Monoclinic YLuSi2O7 from first principles

YLuSi2O7 was modelled from YLuGe2O7 (C2; itself made from Y2Si2O7 by substitution) by replacing Ge by Si, then rearranging the Y and Lu atoms into a pattern of space group C2/c.

Method
We optimised the atoms and lattice with plane-wave r2SCAN in VASP, keeping the symmetry. We then ran the hybrid HSE06 (VASP) on the result. For comparison we relaxed it with PBEsol (VASP).

Computing times, on virtual CPUs of a shared Intel Xeon server
Method | k-points | One run
r2SCAN (VASP) | 3×3×3 | not given
r2SCAN (GPAW) | 3×3×3 | 42 min on 8 CPUs
PBEsol (VASP) | 3×3×3 | not given
mBJ (VASP) | 3×3×3 | not given
HSE06 (VASP) | 2×2×2 | not given
One run is the wall time to compute the 22-atom cell from scratch, at fixed geometry with those k-points, plus any analysis of its bands, orbitals and charges, which differs between methods.

Structure
Monoclinic, C2/c (No. 15), with a = 10.468 Å, b = 8.922 Å, c = 6.827 Å, β = 117.7°
O 8f (0.1112, 0.598, 0.125), 8f (0.1100, 0.101, 0.624), 4c (1/4, 1/4, 0), 8f (0.1426, 0.253, 0.275)
Si 8f (0.2939, 0.249, 0.263)
Y 4e (0, 0.057, 1/4)
Lu 4e (0, 0.443, 1/4)

Y has 6 O at 2.23 to 2.30 Å; Lu has 6 O at 2.21 to 2.29 Å; Si has 4 O at 1.62 to 1.64 Å.

Properties
Property | Method and value
Band gap (eV) | r2SCAN gives 5.35, HSE06 gives 6.55, PBEsol gives 4.70
Formation energy (eV/atom) | r2SCAN gives −3.537, PBEsol gives −3.321
Volume per atom (Å³) | r2SCAN gives 12.83, PBEsol gives 12.78
Harmonic-mean electron mass (m_e) | r2SCAN gives 0.506, PBEsol gives 0.480
Harmonic-mean hole mass (m_e) | r2SCAN gives 2.56, PBEsol gives 2.59

In r2SCAN the gap is direct in this ordered cell; the valence edge is mainly O p. mBJ in the program VASP disagrees on the harmonic-mean electron mass, giving 2.078 m_e.

Stability
At 0 K, the machine-learned potential MACE-MPA-0 finds no imaginary vibration at the zone centre.